Relaxed structures: HfSi2

Films of HfSi2 with (100) faces were cut to different thicknesses. Each has the bulk's composition, and bare surfaces. The in-plane lattice was held at the bulk's, and all atoms relaxed.

The (100) surface of HfSi2 (Fddd), 3.8 Å film, relaxed in PBE (GPAW):
9
Lattice="6.212 0.0048 0 -0.2059 6.2086 0 0 0 15.5281" pbc="T T F"
Hf 0 0 6.588
Si 2.068 1.794 6.661
Si 3.938 4.42 6.661
Si 4.228 1.163 7.764
Hf -0.103 3.104 7.764
Si 1.778 5.05 7.764
Si 1.28 0.979 8.867
Hf 3.003 3.107 8.94
Si 4.726 5.234 8.867

The (100) surface of HfSi2 (Fddd), 5.1 Å film, relaxed in PBE (GPAW):
12
Lattice="6.212 0.0048 0 -0.2059 6.2086 0 0 0 16.7921" pbc="T T F"
Hf 0 0 6.575
Si 1.996 1.783 6.755
Si 4.01 4.43 6.755
Si 4.105 0.987 7.745
Si 1.901 5.226 7.745
Hf -0.103 3.104 7.788
Si 0.999 0.985 9.047
Hf 3.003 3.107 9.004
Si 5.007 5.228 9.047
Si 5.102 1.786 10.037
Si 0.904 4.428 10.037
Hf 3.106 0.002 10.217

The (100) surface of HfSi2 (Fddd), 6.3 Å film, relaxed in PBE (GPAW):
15
Lattice="6.212 0.0048 0 -0.2059 6.2086 0 0 0 18.0561" pbc="T T F"
Si 2.22 2.091 6.528
Si 3.787 4.123 6.528
Hf 0 0 6.584
Si 4.097 0.989 7.759
Hf -0.103 3.104 7.757
Si 1.909 5.225 7.759
Si 0.942 0.974 9.028
Hf 3.003 3.107 9.028
Si 5.064 5.239 9.028
Hf 3.106 0.002 10.299
Si 5.157 2.085 10.297
Si 0.849 4.128 10.297
Hf 0 0 11.472
Si 2.014 2.289 11.528
Si 3.992 3.924 11.528
